Computed properties of Sc3As2S (C2/c)

Sc3As2S was modelled from Sc3As2Se (Immm) by rearranging the As and Se atoms into a pattern of space group C2/c, then replacing Se by S.

VASP relaxed the cell in r2SCAN, with PBE PAW potentials (S, Sc_sv, As), a 450 eV cutoff, Gaussian smearing of 0.1 eV. A copy was also relaxed with PBEsol (VASP) and the machine-learned potential PET-OMat-S.

Computing times, on virtual CPUs of a shared Intel Xeon server
Method | k-points | One run
r2SCAN (VASP) | 6×5×6 | 3.6 min on 6 CPUs
PBEsol (VASP) | 6×5×6 | 4 min on 2 CPUs
r2SCAN+rVV10 (VASP) | 6×5×6 | 5.1 min on 4 CPUs
TM (VASP) | 6×5×6 | 4.3 min on 4 CPUs
PET-OMat-S | n/a | under 1 s on 1 CPU
One run is the wall time to compute the 12-atom cell from scratch, at fixed geometry with those k-points, plus any analysis of its bands, orbitals and charges, which differs between methods.

The formation energy's elemental references include the S8 molecule. The density of states is a broadened average over interpolated bands, and can be 20% or more from the value at the Fermi level itself. The k-mesh alone can make changes of about 3% in the density of states, so its trend here is hardly resolved.

Monoclinic, C2/c (No. 15), with a = 6.618 Å, b = 11.448 Å, c = 6.612 Å, β = 109.5°
Sc 8f (0.251, 0.0832, 0.501), 4c (1/4, 1/4, 0)
As 4e (0, 0.2498, 1/4), 4e (0, 0.0833, 3/4)
S 4e (0, 0.5833, 1/4)

At 0 K, PET-OMat-S finds no imaginary vibration at the zone centre.

Property | r2SCAN | PBEsol | PET-OMat-S
Formation energy (eV/atom) | −1.813 | −1.632 | −1.563
Volume per atom (Å³) | 19.68 | 18.97 | 19.74
Bulk modulus (GPa) | n/a | n/a | 87
Density of states within 0.4 eV of E_F (states/eV per atom) | 0.32 | 0.32 | n/a

It has no band gap in r2SCAN, and the states at the Fermi level are mainly Sc d. r2SCAN in the program GPAW has no result, as it didn't converge within the allowed steps.